Relaxed structures: CaAl2O4

In CaAl2O4, one Ca atom in 4 was replaced by Zr or Ta. All runs used one cell of 28 atoms, in which the atoms and the lattice relaxed.

Zr substituting for Ca in CaAl2O4 (P21/m), 1 in 4, spin-polarized, relaxed in HSE06 (VASP):
28
Lattice="-5.5448 3.7468 0.0119 5.5448 3.7468 -0.0119 1.3857 -3.7468 -6.9407" pbc="T T T"
O -0.704 -0.937 -6.447
O 2.072 -0.937 -6.388
O 4.853 -0.937 -6.448
O 2.076 2.81 -6.43
Al -3.45 0.919 -6.155
Al 2.095 0.954 -6.167
Al 4.831 0.937 -6.059
Al -0.714 0.936 -6.047
O -2.129 0.945 -4.811
O 0.736 0.927 -4.843
O 3.416 0.928 -4.823
O 0.736 4.693 -4.843
Zr 2.069 -0.937 -4.046
Ca 2.074 2.81 -3.941
Ca -0.684 0.934 -2.971
Ca -0.684 4.686 -2.971
O 0.66 -0.937 -2.1
O -2.042 2.81 -2.125
O 0.65 2.81 -2.071
O 3.519 2.81 -2.12
Al -3.446 2.81 -0.911
Al 2.107 2.81 -0.898
Al -0.715 2.81 -0.779
Al 4.837 2.81 -0.794
O -0.692 0.939 -0.507
O -3.463 4.688 -0.479
O -0.692 4.681 -0.507
O 2.082 4.678 -0.491

Zr substituting for Ca in CaAl2O4 (P21/m), 1 in 4, spin-polarized, relaxed in PBEsol (VASP):
28
Lattice="-5.5507 3.7434 0.012 5.5507 3.7434 -0.012 1.3873 -3.7434 -6.9323" pbc="T T T"
O -0.708 -0.936 -6.433
O 2.073 -0.936 -6.368
O 4.863 -0.936 -6.431
O 2.08 2.808 -6.418
Al 2.098 0.951 -6.155
Al -3.453 0.92 -6.143
Al -0.714 0.937 -6.03
Al 4.836 0.935 -6.042
O 0.745 0.912 -4.822
O 3.411 0.911 -4.801
O -2.139 0.961 -4.789
O 0.745 4.704 -4.822
Zr 2.067 -0.936 -4.03
Ca 2.075 2.808 -3.927
Ca -0.683 0.931 -2.974
Ca -0.683 4.684 -2.974
O 0.666 -0.936 -2.118
O -2.05 2.808 -2.145
O 0.645 2.808 -2.079
O 3.528 2.808 -2.131
Al -3.45 2.808 -0.916
Al 2.111 2.808 -0.908
Al -0.719 2.808 -0.788
Al 4.843 2.808 -0.803
O -0.694 0.939 -0.512
O -3.465 4.685 -0.483
O -0.694 4.676 -0.512
O 2.086 4.673 -0.495

Zr substituting for Ca in CaAl2O4 (P21/m), 1 in 4, spin-polarized, relaxed in r2SCAN (VASP):
28
Lattice="-5.5524 3.7392 0.0112 5.5524 3.7392 -0.0112 1.3867 -3.7392 -6.953" pbc="T T T"
O -0.706 -0.935 -6.457
O 4.86 -0.935 -6.458
O 2.073 -0.935 -6.4
O 2.078 2.804 -6.443
Al -3.456 0.918 -6.168
Al 2.097 0.952 -6.179
Al -0.715 0.935 -6.057
Al 4.837 0.935 -6.069
O 0.738 0.924 -4.855
O 0.738 4.685 -4.855
O -2.135 0.946 -4.824
O 3.418 0.924 -4.835
Zr 2.072 -0.935 -4.043
Ca 2.075 2.804 -3.944
Ca -0.685 0.933 -2.98
Ca -0.685 4.676 -2.98
O 0.662 -0.935 -2.101
O -2.045 2.804 -2.125
O 0.649 2.804 -2.072
O 3.524 2.804 -2.12
Al -3.451 2.804 -0.91
Al 2.11 2.804 -0.902
Al -0.717 2.804 -0.781
Al 4.844 2.804 -0.796
O -0.693 0.937 -0.508
O -3.467 4.679 -0.48
O -0.693 4.672 -0.508
O 2.085 4.669 -0.491

Ta substituting for Ca in CaAl2O4 (P21/m), 1 in 4, spin-polarized, relaxed in HSE06 (VASP):
28
Lattice="-5.5285 3.7326 0.0129 5.5285 3.7326 -0.0129 1.3829 -3.7326 -6.922" pbc="T T T"
O -0.708 -0.933 -6.432
O 4.852 -0.933 -6.429
O 2.074 2.799 -6.426
O 2.054 -0.933 -6.305
Al -3.44 0.914 -6.129
Al 2.089 0.952 -6.142
Al -0.712 0.936 -6.026
Al 4.817 0.93 -6.039
O -2.135 0.948 -4.793
O 0.745 0.925 -4.827
O 3.394 0.918 -4.805
O 0.745 4.674 -4.827
Ta 2.057 -0.933 -4.04
Ca 2.068 2.799 -3.923
Ca -0.678 0.929 -2.984
Ca -0.678 4.67 -2.984
O 0.694 -0.933 -2.117
O -2.072 2.799 -2.14
O 3.519 2.799 -2.119
O 0.645 2.799 -2.046
Al -3.437 2.799 -0.911
Al 2.113 2.799 -0.897
Al -0.724 2.799 -0.782
Al 4.832 2.799 -0.804
O -0.688 0.94 -0.512
O 2.074 4.649 -0.486
O -3.454 4.682 -0.473
O -0.688 4.658 -0.512

Ta substituting for Ca in CaAl2O4 (P21/m), 1 in 4, spin-polarized, relaxed in PBEsol (VASP):
28
Lattice="-5.5314 3.7289 0.0132 5.5314 3.7289 -0.0132 1.384 -3.7289 -6.9123" pbc="T T T"
O -0.712 -0.932 -6.415
O 4.861 -0.932 -6.407
O 2.077 2.797 -6.414
O 2.055 -0.932 -6.289
Al -3.441 0.914 -6.118
Al 2.09 0.951 -6.131
Al -0.711 0.936 -6.003
Al 4.82 0.929 -6.017
O 0.76 0.905 -4.802
O 3.382 0.896 -4.779
O -2.149 0.968 -4.765
O 0.76 4.689 -4.802
Ta 2.055 -0.932 -4.043
Ca 2.069 2.797 -3.91
Ca -0.676 0.925 -2.984
Ca -0.676 4.669 -2.984
O -2.079 2.797 -2.162
O 0.699 -0.932 -2.138
O 0.642 2.797 -2.055
O 3.524 2.797 -2.127
Al -3.44 2.797 -0.92
Al 2.116 2.797 -0.907
Al -0.729 2.797 -0.794
Al 4.835 2.797 -0.813
O -0.69 0.94 -0.515
O 2.078 4.645 -0.489
O -3.453 4.678 -0.476
O -0.69 4.654 -0.515

Ta substituting for Ca in CaAl2O4 (P21/m), 1 in 4, spin-polarized, relaxed in r2SCAN (VASP):
28
Lattice="-5.5395 3.7247 0.0136 5.5395 3.7247 -0.0136 1.3865 -3.7247 -6.9375" pbc="T T T"
O -0.708 -0.931 -6.449
O 4.862 -0.931 -6.447
O 2.079 2.794 -6.441
O 2.058 -0.931 -6.317
Al 2.094 0.947 -6.156
Al -3.446 0.916 -6.142
Al 4.827 0.927 -6.055
Al -0.712 0.935 -6.041
O -2.135 0.947 -4.81
O 0.744 0.922 -4.846
O 3.405 0.916 -4.824
O 0.744 4.665 -4.846
Ta 2.061 -0.931 -4.015
Ca 2.072 2.794 -3.928
Ca -0.678 0.927 -2.994
Ca -0.678 4.66 -2.994
O 0.698 -0.931 -2.119
O -2.079 2.794 -2.142
O 3.529 2.794 -2.122
O 0.644 2.794 -2.049
Al -3.445 2.794 -0.905
Al 2.118 2.794 -0.905
Al -0.723 2.794 -0.783
Al 4.842 2.794 -0.806
O -0.688 0.938 -0.514
O -0.688 4.649 -0.514
O 2.077 4.64 -0.488
O -3.463 4.672 -0.474
